Relaxed structures: Zr2TiNbN4

Films of Zr2TiNbN4 with (11-20) faces were cut to different thicknesses. Each has the bulk's composition, and bare surfaces. The in-plane lattice was held at the bulk's, and all atoms relaxed.

The (11-20) surface of Zr2TiNbN4 (P-6m2), 4.6 Å film, relaxed in r2SCAN:
24
Lattice="10.8531 0 0 0 5.3083 0 0 0 16.0472" pbc="T T F"
Zr 2.732 1.156 6.516
Zr 8.121 1.156 6.516
N 1.3 2.649 6.602
N 9.553 2.649 6.602
N 4.107 2.682 6.589
N 6.746 2.682 6.589
Nb 5.427 4.16 6.637
Ti 0 4.048 6.701
N 1.304 0.039 8.024
N 4.074 0.021 8.024
N 6.779 0.021 8.024
N 9.549 0.039 8.024
Nb 5.427 1.646 8.024
Ti 0 1.693 8.024
Zr 2.686 3.629 8.024
Zr 8.167 3.629 8.024
Ti 0 4.048 9.346
N 1.3 2.649 9.445
N 9.553 2.649 9.445
Nb 5.427 4.16 9.41
Zr 2.732 1.156 9.531
Zr 8.121 1.156 9.531
N 4.107 2.682 9.458
N 6.746 2.682 9.458

The (11-20) surface of Zr2TiNbN4 (P-6m2), 4.6 Å film, relaxed in PBEsol:
24
Lattice="10.7485 0 0 0 5.2779 0 0 0 16.0472" pbc="T T F"
Zr 2.69 1.132 6.527
Zr 8.059 1.132 6.527
N 1.286 2.638 6.605
N 9.462 2.638 6.605
N 4.071 2.652 6.597
N 6.677 2.652 6.597
Ti 0 4.055 6.711
Nb 5.374 4.145 6.655
N 1.287 0.042 8.024
N 4.031 0.027 8.024
N 6.718 0.027 8.024
N 9.461 0.042 8.024
Nb 5.374 1.636 8.024
Ti 0 1.688 8.024
Zr 2.658 3.614 8.024
Zr 8.09 3.614 8.024
Ti 0 4.055 9.337
N 1.286 2.638 9.443
N 9.462 2.638 9.443
Nb 5.374 4.145 9.393
Zr 2.69 1.132 9.521
Zr 8.059 1.132 9.521
N 4.071 2.652 9.45
N 6.677 2.652 9.45

The (11-20) surface of Zr2TiNbN4 (P-6m2), 6.1 Å film, relaxed in r2SCAN:
32
Lattice="10.8531 0 0 0 5.3083 0 0 0 17.5708" pbc="T T F"
Zr 2.7 1.16 6.481
Zr 8.153 1.16 6.481
N 4.105 2.677 6.608
N 6.749 2.677 6.608
N 1.293 2.638 6.666
N 9.561 2.638 6.666
Ti 0 4.098 6.75
Nb 5.427 4.158 6.651
N 1.31 0.018 7.861
N 4.11 0.008 7.932
N 6.743 0.008 7.932
N 9.543 0.018 7.861
Ti 0 1.697 8
Nb 5.427 1.71 8.016
Zr 2.68 3.592 8.032
Zr 8.173 3.592 8.032
Zr 2.68 0.938 9.539
Zr 8.173 0.938 9.539
N 4.11 2.662 9.638
N 6.743 2.662 9.638
Ti 0 4.351 9.571
Nb 5.427 4.364 9.555
N 1.31 2.672 9.71
N 9.543 2.672 9.71
Ti 0 1.444 10.821
Nb 5.427 1.504 10.92
N 1.293 5.293 10.905
N 9.561 5.293 10.905
N 4.105 0.023 10.963
N 6.749 0.023 10.963
Zr 2.7 3.815 11.09
Zr 8.153 3.815 11.09

The (11-20) surface of Zr2TiNbN4 (P-6m2), 6.1 Å film, relaxed in PBEsol:
32
Lattice="10.7485 0 0 0 5.2779 0 0 0 17.5708" pbc="T T F"
Zr 2.67 1.133 6.486
Zr 8.079 1.133 6.486
N 4.064 2.651 6.611
N 6.685 2.651 6.611
N 1.279 2.619 6.664
N 9.469 2.619 6.664
Nb 5.374 4.156 6.665
Ti 0 4.094 6.753
N 1.291 0.017 7.894
N 9.458 0.017 7.894
N 4.066 0.012 7.954
N 6.683 0.012 7.954
Ti 0 1.69 8.013
Nb 5.374 1.702 8.021
Zr 2.65 3.581 8.025
Zr 8.098 3.581 8.025
Zr 2.65 0.942 9.546
Zr 8.098 0.942 9.546
Nb 5.374 4.341 9.55
N 4.066 2.651 9.616
N 6.683 2.651 9.616
Ti 0 4.329 9.558
N 1.291 2.656 9.677
N 9.458 2.656 9.677
Ti 0 1.455 10.818
Nb 5.374 1.517 10.906
N 1.279 5.258 10.906
N 9.469 5.258 10.906
N 4.064 0.012 10.96
N 6.685 0.012 10.96
Zr 2.67 3.772 11.085
Zr 8.079 3.772 11.085

The (11-20) surface of Zr2TiNbN4 (P-6m2), 7.6 Å film, relaxed in r2SCAN:
40
Lattice="10.8531 0 0 0 5.3083 0 0 0 19.0944" pbc="T T F"
Zr 2.693 1.145 6.476
Zr 8.16 1.145 6.476
N 1.297 2.647 6.622
N 9.556 2.647 6.622
N 4.121 2.66 6.595
N 6.732 2.66 6.595
Nb 5.427 4.17 6.635
Ti 0 4.117 6.731
N 1.304 0.012 7.902
N 9.549 0.012 7.902
N 4.104 0.001 7.964
N 6.749 0.001 7.964
Nb 5.427 1.712 8.032
Ti 0 1.759 8.026
Zr 2.671 3.574 7.98
Zr 8.182 3.574 7.98
Zr 2.647 0.929 9.547
Zr 8.206 0.929 9.547
N 4.109 2.648 9.547
N 6.744 2.648 9.547
N 1.28 2.666 9.547
N 9.573 2.666 9.547
Ti 0 4.364 9.547
Nb 5.427 4.414 9.547
N 4.104 0.001 11.13
N 6.749 0.001 11.13
Nb 5.427 1.712 11.062
Ti 0 1.759 11.068
Zr 2.671 3.574 11.115
Zr 8.182 3.574 11.115
N 1.304 0.012 11.193
N 9.549 0.012 11.193
Ti 0 4.117 12.364
N 1.297 2.647 12.472
N 9.556 2.647 12.472
N 4.121 2.66 12.499
N 6.732 2.66 12.499
Nb 5.427 4.17 12.459
Zr 2.693 1.145 12.619
Zr 8.16 1.145 12.619

The (11-20) surface of Zr2TiNbN4 (P-6m2), 7.6 Å film, relaxed in PBEsol:
40
Lattice="10.7485 0 0 0 5.2779 0 0 0 19.0944" pbc="T T F"
Zr 2.668 1.123 6.479
Zr 8.08 1.123 6.479
N 1.281 2.621 6.637
N 4.082 2.635 6.599
N 6.667 2.635 6.599
N 9.468 2.621 6.637
Ti 0 4.107 6.744
Nb 5.374 4.169 6.653
N 1.286 0.011 7.934
N 9.462 0.011 7.934
N 4.061 0.008 7.987
N 6.688 0.008 7.987
Ti 0 1.738 8.045
Nb 5.374 1.708 8.037
Zr 2.648 3.56 7.987
Zr 8.101 3.56 7.987
Zr 2.622 0.917 9.547
Zr 8.126 0.917 9.547
N 1.268 2.65 9.547
N 4.07 2.641 9.547
N 6.679 2.641 9.547
N 9.481 2.65 9.547
Ti 0 4.357 9.547
Nb 5.374 4.397 9.547
Ti 0 1.738 11.049
N 4.061 0.008 11.108
N 6.688 0.008 11.108
Nb 5.374 1.708 11.057
Zr 2.648 3.56 11.107
Zr 8.101 3.56 11.107
N 1.286 0.011 11.16
N 9.462 0.011 11.16
Ti 0 4.107 12.35
Nb 5.374 4.169 12.441
N 1.281 2.621 12.457
N 4.082 2.635 12.495
N 6.667 2.635 12.495
N 9.468 2.621 12.457
Zr 2.668 1.123 12.615
Zr 8.08 1.123 12.615
